Relaxed structures: MgZr2Rh

One point defect at a time was put into MgZr2Rh: Mg vacancy; Zr vacancy (4-fold site); Rh vacancy. The perfect cell has 32 atoms. Its lattice was held, and the atoms relaxed.

MgZr2Rh (P4mm), relaxed in PBEsol (VASP):
{"group": "P4mm", "cell": {"a": 3.225, "c": 7.369}, "sites": [["Mg", "1a", 0, 0, 0], ["Rh", "1b", 0.5, 0.5, 0.784], ["Zr", "1a", 0, 0, 0.5825], ["Zr", "1b", 0.5, 0.5, 0.3016]]}

A neutral Mg vacancy in MgZr2Rh (P4mm), 32-atom cell, relaxed in r2SCAN (VASP):
{"group": "I4mm", "cell": {"a": 9.19, "c": 14.888}, "sites": [["Mg", "2a", 0, 0, 0.5018], ["Mg", "4b", 0, 0.5, 0.0007], ["Mg", "8c", 0.2497, 0.2497, 0.0021], ["Rh", "8d", 0, 0.249, 0.6066], ["Rh", "8d", 0, 0.2548, 0.1079], ["Zr", "2a", 0, 0, 0.1985], ["Zr", "2a", 0, 0, 0.7094], ["Zr", "4b", 0, 0.5, 0.2088], ["Zr", "8c", 0.2497, 0.2497, 0.7084], ["Zr", "8d", 0, 0.2486, 0.8507], ["Zr", "8d", 0, 0.2492, 0.3491]]}

A neutral Mg vacancy in MgZr2Rh (P4mm), 32-atom cell, relaxed in PBEsol (VASP):
{"group": "I4mm", "cell": {"a": 9.123, "c": 14.739}, "sites": [["Mg", "2a", 0, 0, 0.5007], ["Mg", "4b", 0, 0.5, 0.4996], ["Mg", "8c", 0.2489, 0.2489, 0.0009], ["Rh", "8d", 0, 0.2493, 0.6076], ["Rh", "8d", 0, 0.2544, 0.1089], ["Zr", "2a", 0, 0, 0.1993], ["Zr", "2a", 0, 0, 0.7094], ["Zr", "4b", 0, 0.5, 0.2094], ["Zr", "8c", 0.2497, 0.2497, 0.7087], ["Zr", "8d", 0, 0.2479, 0.8504], ["Zr", "8d", 0, 0.2488, 0.3486]]}

A neutral Zr vacancy (4-fold site) in MgZr2Rh (P4mm), 32-atom cell, relaxed in r2SCAN (VASP):
{"group": "I4mm", "cell": {"a": 9.19, "c": 14.888}, "sites": [["Mg", "2a", 0, 0, 0.0122], ["Mg", "2a", 0, 0, 0.5013], ["Mg", "4b", 0, 0.5, 0.0015], ["Mg", "8c", 0.2493, 0.2493, 0.5002], ["Rh", "8d", 0, 0.2498, 0.6085], ["Rh", "8d", 0, 0.2529, 0.1061], ["Zr", "2a", 0, 0, 0.7088], ["Zr", "4b", 0, 0.5, 0.2084], ["Zr", "8c", 0.2453, 0.2453, 0.206], ["Zr", "8d", 0, 0.2506, 0.3506], ["Zr", "8d", 0, 0.2512, 0.8478]]}

A neutral Zr vacancy (4-fold site) in MgZr2Rh (P4mm), 32-atom cell, relaxed in PBEsol (VASP):
{"group": "I4mm", "cell": {"a": 9.123, "c": 14.739}, "sites": [["Mg", "2a", 0, 0, 0.0104], ["Mg", "2a", 0, 0, 0.5003], ["Mg", "4b", 0, 0.5, 0.0006], ["Mg", "8c", 0.2495, 0.2495, 0.4992], ["Rh", "8d", 0, 0.2496, 0.6096], ["Rh", "8d", 0, 0.2519, 0.1081], ["Zr", "2a", 0, 0, 0.7095], ["Zr", "4b", 0, 0.5, 0.2088], ["Zr", "8c", 0.2458, 0.2458, 0.2066], ["Zr", "8d", 0, 0.2494, 0.3488], ["Zr", "8d", 0, 0.2513, 0.8476]]}

A neutral Rh vacancy in MgZr2Rh (P4mm), 32-atom cell, relaxed in r2SCAN (VASP):
{"group": "I4mm", "cell": {"a": 9.19, "c": 14.888}, "sites": [["Mg", "8d", 0, 0.2476, 0.002], ["Mg", "8d", 0, 0.2516, 0.501], ["Rh", "2a", 0, 0, 0.6075], ["Rh", "4b", 0, 0.5, 0.107], ["Rh", "8c", 0.2499, 0.2499, 0.1075], ["Zr", "2a", 0, 0, 0.355], ["Zr", "2a", 0, 0, 0.8448], ["Zr", "4b", 0, 0.5, 0.3475], ["Zr", "8c", 0.2486, 0.2486, 0.8497], ["Zr", "8d", 0, 0.246, 0.2083], ["Zr", "8d", 0, 0.2514, 0.7074]]}

A neutral Rh vacancy in MgZr2Rh (P4mm), 32-atom cell, relaxed in PBEsol (VASP):
{"group": "I4mm", "cell": {"a": 9.123, "c": 14.739}, "sites": [["Mg", "8d", 0, 0.2463, 0.0011], ["Mg", "8d", 0, 0.2515, 0.5001], ["Rh", "2a", 0, 0, 0.6089], ["Rh", "4b", 0, 0.5, 0.1081], ["Rh", "8c", 0.2496, 0.2496, 0.6086], ["Zr", "2a", 0, 0, 0.3544], ["Zr", "2a", 0, 0, 0.8443], ["Zr", "4b", 0, 0.5, 0.3471], ["Zr", "8c", 0.2489, 0.2489, 0.8493], ["Zr", "8d", 0, 0.2455, 0.2083], ["Zr", "8d", 0, 0.2516, 0.708]]}
